Sc3HfZr2FeTe2 (Pm)

This crystal was built from Sc3Zr3FeTe2 (Amm2; itself made from Sc6FeTe2 by substitution) by replacing 33.3% of the Zr by Hf in an ordered pattern.

Method
PBE: plane-wave DFT (VASP), gave the structure
MACE-MPA-0: machine-learned potential, relaxed for itself
r2SCAN: meta-GGA DFT (VASP), at the PBE geometry

Computing times, on virtual CPUs of a shared server
Method | k-points | One run
PBE (VASP) | 8×5×5 | 2.2 min on 8 CPUs
r2SCAN (VASP) | 8×5×5 | 5.1 min on 8 CPUs
MACE-MPA-0 | n/a | under 1 s on 1 CPU
One run is the wall time to compute the 9-atom cell from scratch, at fixed geometry with those k-points, plus any analysis of its bands, orbitals and charges, which differs between methods.

The density of states is a broadened average over interpolated bands, and can be 20% or more from the value at the Fermi level itself. The properties listed below are for a state without spin. Of similar compositions that were left so, about one in seven turned out to have a magnetic state that lies lower, so the missing moment may come from the set-up.

Structure
The crystal is monoclinic, Pm (No. 6), with a = 7.671 Å, b = 3.650 Å, c = 7.824 Å, β = 118.5°. Its sites are Sc 1b (0.767, 1/2, 0.761), 1a (0.005, 0, 0.605), 1a (0.607, 0, 0.000); Fe 1a (0.980, 0, 0.005); Hf 1b (0.006, 1/2, 0.237); Zr 1b (0.238, 1/2, 0.000), 1a (0.393, 0, 0.391); Te 1b (0.669, 1/2, 0.336), 1b (0.336, 1/2, 0.665).

Properties
Property | Method and value
Formation energy (eV/atom) | PBE gives −0.574, MACE-MPA-0 gives −0.583
Volume per atom (Å³) | PBE gives 21.38, MACE-MPA-0 gives 21.50
Bulk modulus (GPa) | MACE-MPA-0 gives 76
Density of states within 0.4 eV of E_F (states/eV per atom) | PBE gives 0.94, r2SCAN gives 0.83

It has no band gap in PBE, and the states at the Fermi level are mainly Sc d, Fe d and Zr d.

Stability
At 0 K, MACE-MPA-0 finds no imaginary vibration in a supercell of 18 atoms. Its PBE energy of mixing from Sc3Zr3FeTe2 and Sc3Hf3FeTe2 in the Amm2 structure is −10 meV/atom, with no moment.